Relaxed structures: ZnGa2SSe3

In ZnGa2SSe3, every Zn atom was replaced by Mg, Ca, Co or Hg. Each began in the structure of ZnGa2SSe3, and the atoms and the lattice relaxed within its symmetry.

ZnGa2SSe3 (P1), relaxed in HSE06 (VASP):
7
Lattice="5.5245 -0.004 0.0069 -0.0619 5.5462 -0.005 -2.6815 -2.8028 5.4031" pbc="T T T"
Ga 2.793 2.833 0.009
Se 4.209 1.505 1.458
Se 1.336 4.111 1.453
Ga 2.788 0.05 2.757
Se -1.221 -1.386 3.971
S 1.419 1.359 4.06
Zn -2.674 -2.796 5.401

ZnGa2SSe3 (P1), relaxed in PBEsol (GPAW):
7
Lattice="5.4492 -0.0007 0.0022 -0.0578 5.4656 -0.0016 -2.6511 -2.7604 5.3849" pbc="T T T"
Ga 2.753 2.793 0.012
Se 4.216 1.515 1.473
Se 1.259 4.023 1.475
Ga 2.752 0.052 2.74
Se -1.179 -1.425 3.937
S 1.367 1.407 4.02
Zn -2.648 -2.755 5.38

MgGa2SSe3 (P1), relaxed in PBEsol (GPAW):
7
Lattice="5.6287 -0.0014 0.0045 -0.0604 5.6923 0.0046 -2.7355 -2.8685 5.3101" pbc="T T T"
Ga 2.843 2.907 0.023
Se 4.268 1.6 1.493
Se 1.39 4.173 1.493
Ga 2.845 0.053 2.702
Se -1.194 -1.375 3.855
S 1.394 1.37 3.94
Mg 2.83 2.824 5.301

MgGa2SSe3 (P1), relaxed in r2SCAN (VASP):
7
Lattice="5.6672 -0.001 0.0059 -0.0604 5.7257 0.0041 -2.7531 -2.886 5.3218" pbc="T T T"
Ga 2.869 2.928 0.019
Se 4.257 1.574 1.466
Se 1.44 4.23 1.465
Ga 2.86 0.054 2.713
Se -1.235 -1.346 3.897
S 1.437 1.341 3.978
Mg 2.854 2.839 5.315

CaGa2SSe3 (P1), relaxed in PBEsol (GPAW):
7
Lattice="6.4806 -0.0101 0.0111 -0.0795 6.569 0.0413 -3.1346 -3.273 4.0677" pbc="T T T"
Ga 3.277 3.356 0.042
Se 4.681 1.905 1.358
Se 1.848 4.77 1.368
Ga 3.284 0.061 2.093
Se -1.321 -1.309 2.79
S 1.555 1.383 2.859
Ca 3.244 3.263 4.076

CaGa2SSe3 (P1), relaxed in r2SCAN (VASP):
7
Lattice="6.4696 0.0355 0.026 -0.0331 6.5813 0.0384 -3.1433 -3.3042 4.2358" pbc="T T T"
Ga 3.293 3.383 0.049
Se 4.645 1.896 1.364
Se 1.922 4.844 1.368
Ga 3.282 0.085 2.196
Se -1.346 -1.283 2.988
S 1.595 1.348 3.074
Ca 3.276 3.289 4.193

CoGa2SSe3 (P1), spin-polarized, not the ground state, relaxed in PBEsol (GPAW):
7
Lattice="5.3796 0.0028 0.0045 -0.0536 5.4014 -0.0071 -2.6168 -2.7351 5.3668" pbc="T T T"
Ga 2.722 2.765 0.011
Se 4.216 1.456 1.428
Se 1.194 4.021 1.429
Ga 2.721 0.054 2.738
Se -1.2 -1.47 3.962
S 1.388 1.444 4.042
Co 2.708 2.665 5.353

CoGa2SSe3 (P1), spin-polarized, not the ground state, relaxed in r2SCAN (VASP):
7
Lattice="5.4574 0.0008 0.005 -0.0564 5.4812 -0.0036 -2.6531 -2.771 5.3928" pbc="T T T"
Ga 2.765 2.804 0.01
Se 4.201 1.467 1.432
Se 1.287 4.088 1.431
Ga 2.755 0.055 2.754
Se -1.228 -1.41 3.99
S 1.417 1.39 4.067
Co 2.748 2.708 5.386

HgGa2SSe3 (P1), relaxed in PBEsol (GPAW):
7
Lattice="5.6671 -0.0104 0.0051 -0.0698 5.7141 -0.0001 -2.7491 -2.88 5.3524" pbc="T T T"
Hg 0.016 0.026 0.009
Ga 2.858 2.911 0.01
Se 4.261 1.642 1.543
Se 1.414 4.135 1.534
Ga 2.859 0.041 2.724
Se -1.164 -1.365 3.834
S 1.366 1.344 3.929

HgGa2SSe3 (P1), relaxed in r2SCAN (VASP):
7
Lattice="5.7389 -0.0092 0.0072 -0.0694 5.7824 0.0006 -2.7826 -2.9145 5.3439" pbc="T T T"
Hg 0.024 0.031 0.021
Se 4.258 1.633 1.519
Se 1.488 4.209 1.509
Ga 2.888 0.043 2.725
Se -1.207 -1.331 3.849
S 1.414 1.309 3.947
Ga 0.117 0.034 5.344
